Crystal record: AgCu3Co2Bi2 (R3m)

AgCu3Co2Bi2 was derived from AgCu3Ni2Sn2 (R3m; itself made from Cu3Sn by substitution) by replacing Ni by Co, then replacing Sn by Bi.

PBEsol: plane-wave DFT (VASP), gave the structure
MACE-MPA-0: machine-learned potential, relaxed for itself

Computing times, on virtual CPUs of a shared server
Method | k-points | One run
PBEsol (VASP) | 10×10×10 | 3.1 min on 16 CPUs
MACE-MPA-0 | n/a | under 1 s on 1 CPU
One run is the wall time to compute the 8-atom cell from scratch, at fixed geometry with those k-points, plus any analysis of its bands, orbitals and charges, which differs between methods.

The cell's proportions changed by 34% as it relaxed. The density of states is a broadened average over interpolated bands, and can be 20% or more from the value at the Fermi level itself. The spins were started parallel, and another order may lie lower.

Property | PBEsol | MACE-MPA-0
Formation energy (eV/atom) | 0.341 | 0.316
Spin moment per atom (μB) | 0.17 | n/a
Volume per atom (Å³) | 16.30 | 17.63
Bulk modulus (GPa) | n/a | 64
Density of states at E_F (states/eV per atom) | 0.85 | n/a

It has no band gap in PBEsol, and the states at the Fermi level are mainly Co d.

At 0 K, MACE-MPA-0 finds no imaginary vibration in a supercell of 32 atoms. In PBEsol it is unstable against its elements.

{"space_group": "R3m (No. 160, hexagonal axes)", "abc_angstrom": [4.049, 4.049, 27.546], "angles": [90, 90, 120], "sites": [["Co", "3a", 0, 0, 0.212], ["Co", "3a", 0, 0, 0.4011], ["Cu", "3a", 0, 0, 0.903], ["Cu", "3a", 0, 0, 0.7476], ["Cu", "3a", 0, 0, 0.1133], ["Ag", "3a", 0, 0, 0.6098], ["Bi", "3a", 0, 0, 0.0136], ["Bi", "3a", 0, 0, 0.4996]]}